Hg3SnS2Te2 (P4/mmm)

This crystal was derived from Pb3SnS2Te2 (P4/mmm; itself made from Pb3SnTe4 by substitution) by replacing Pb by Hg.

How was it computed?
VASP relaxed the cell in r2SCAN, with PBE PAW potentials (S, Sn_d, Te, Hg), a 500 eV cutoff, Gaussian smearing of 0.1 eV. A copy was also relaxed with PBEsol (VASP), the machine-learned potential MACE-MPA-0 and SCAN (VASP).

Computing times, on virtual CPUs of a shared server
Method | k-points | One run
r2SCAN (VASP) | 8×8×3 | not given
r2SCAN (GPAW) | 8×8×3 | 1.9 min on 8 CPUs
PBEsol (VASP) | 8×8×3 | not given
SCAN (VASP) | 8×8×3 | not given
MACE-MPA-0 | n/a | under 1 s on 1 CPU
One run is the wall time to compute the 8-atom cell from scratch, at fixed geometry with those k-points, plus any analysis of its bands, orbitals and charges, which differs between methods.

A machine-learned potential finds that this structure, once disturbed, distorts and gains at least 89 meV per atom. The density of states is a broadened average over interpolated bands, and can be 20% or more from the value at the Fermi level itself. The formation energy's elemental references include the S8 molecule.

What does the calculation predict?
Property | r2SCAN | PBEsol | MACE-MPA-0 | SCAN
Formation energy (eV/atom) | −0.069 | −0.075 | −0.051 | −0.048
Volume per atom (Å³) | 25.77 | 24.85 | 26.68 | 25.21
Density of states at E_F (states/eV per atom) | 0.35 | 0.38 | n/a | 0.38

It has no band gap in r2SCAN. In GPAW, r2SCAN gives a formation energy of −0.110 eV/atom. With 11×11×4 k-points in place of 8×8×3, r2SCAN gives a density of states at E_F of 0.30 states/eV per atom.

What is known of its stability?
At 0 K, MACE-MPA-0 finds it unstable, with imaginary vibration at the zone centre (down to 50i cm⁻¹).

Where are the atoms?
{"space_group": "P4/mmm (No. 123)", "abc_angstrom": [4.219, 4.219, 11.582], "angles": [90, 90, 90], "sites": [["S", "2g", 0, 0, 0.2358], ["Sn", "1a", 0, 0, 0], ["Te", "1c", 0.5, 0.5, 0], ["Te", "1d", 0.5, 0.5, 0.5], ["Hg", "2h", 0.5, 0.5, 0.2511], ["Hg", "1b", 0, 0, 0.5]]}